Relaxed structures: HgBiAs

The outermost plane of Hg on both faces of a (11-20) film of HgBiAs was replaced by Zn, Cd or In. The film has 12 atoms in its cell. They relaxed, at the in-plane lattice that an earlier step gave it.

A (11-20) film of HgBiAs, about 8 Å thick, relaxed in PBEsol:
12
Lattice="6.2603 -0.0003 0 -2.5598 6.4443 0 0 0 19.0049" pbc="T T F"
Hg -0.682 2.344 5.94
Bi 2.746 0.519 6.295
As 1.648 4.637 6.328
Hg 3.901 5.779 6.858
As 3.456 1.903 8.57
Bi 1.093 3.328 8.685
Bi 2.373 0.106 10.32
As 2.176 5.125 10.435
Hg 5.181 2.557 12.147
As 2.927 1.415 12.677
Bi 1.466 3.741 12.71
Hg -1.962 5.566 13.065

A (11-20) film of HgBiAs, about 8 Å thick, relaxed in r2SCAN:
12
Lattice="6.2603 -0.0003 0 -2.5598 6.4443 0 0 0 19.0049" pbc="T T F"
Hg -0.728 2.45 5.611
Bi 2.763 0.506 6.26
As 1.677 4.635 6.295
Hg 3.946 5.738 6.802
As 3.424 1.862 8.572
Bi 1.08 3.318 8.636
Bi 2.36 0.096 10.369
As 2.144 5.084 10.433
Hg 5.226 2.516 12.203
As 2.957 1.413 12.71
Bi 1.483 3.729 12.745
Hg -2.008 5.672 13.394

A (11-20) film of HgBiAs, about 8 Å thick, with Zn for the outermost Hg, relaxed in PBEsol:
12
Lattice="6.2603 -0.0003 0 -2.5598 6.4443 0 0 0 20.1281" pbc="T T F"
Bi 2.795 0.542 6.764
As 1.71 4.676 6.812
Hg 3.907 5.908 7.339
Zn -0.782 2.043 7.351
As 3.434 1.931 9.065
Bi 1.097 3.41 9.154
Bi 2.377 0.188 10.974
As 2.154 5.153 11.063
Hg 5.187 2.685 12.789
Zn -2.062 5.265 12.777
As 2.99 1.454 13.316
Bi 1.515 3.765 13.364

A (11-20) film of HgBiAs, about 8 Å thick, with Zn for the outermost Hg, relaxed in r2SCAN:
12
Lattice="6.2603 -0.0003 0 -2.5598 6.4443 0 0 0 20.1281" pbc="T T F"
Bi 2.808 0.541 6.713
As 1.717 4.674 6.786
Zn -0.805 2.079 7.257
Hg -2.339 5.91 7.282
As 3.421 1.903 9.047
Bi 1.1 3.403 9.125
Bi 2.38 0.18 11.003
As 2.141 5.125 11.082
Hg -1.059 2.687 12.846
Zn -2.085 5.302 12.871
As 2.997 1.452 13.342
Bi 1.528 3.763 13.415

A (11-20) film of HgBiAs, about 8 Å thick, with Cd for the outermost Hg, relaxed in PBEsol:
12
Lattice="6.2603 -0.0003 0 -2.5598 6.4443 0 0 0 20.1281" pbc="T T F"
Bi 2.814 0.462 6.844
Cd -1.008 2.893 6.764
As 1.647 4.539 6.858
Hg 3.981 5.615 7.35
As 3.553 1.8 9.138
Bi 1.174 3.201 9.235
Bi -0.106 6.423 10.893
As 2.273 5.022 10.99
Hg 5.261 2.393 12.778
As 2.927 1.317 13.27
Bi 1.535 3.684 13.284
Cd -2.288 6.115 13.364

A (11-20) film of HgBiAs, about 8 Å thick, with Cd for the outermost Hg, relaxed in r2SCAN:
12
Lattice="6.2603 -0.0003 0 -2.5598 6.4443 0 0 0 20.1281" pbc="T T F"
Cd -0.958 2.83 6.482
Bi 2.825 0.472 6.807
As 1.672 4.559 6.839
Hg 4.004 5.624 7.313
As 3.489 1.796 9.137
Bi 1.13 3.229 9.201
Bi 2.41 0.007 10.928
As 2.209 5.018 10.991
Hg 5.284 2.402 12.815
As 2.952 1.337 13.29
Bi 1.545 3.695 13.321
Cd -2.237 6.052 13.646

A (11-20) film of HgBiAs, about 8 Å thick, with In for the outermost Hg, relaxed in PBEsol:
12
Lattice="6.2603 -0.0003 0 -2.5598 6.4443 0 0 0 20.1281" pbc="T T F"
Bi 2.946 0.277 6.824
In -1.12 3.01 6.897
As 1.744 4.301 6.883
Hg 3.661 6.342 7.273
As 3.666 1.599 9.12
Bi 1.264 2.983 9.257
Bi -0.016 6.205 10.871
As 2.386 4.821 11.008
Hg 4.941 3.119 12.855
As 3.024 1.078 13.245
In -2.4 6.232 13.231
Bi 1.666 3.499 13.304
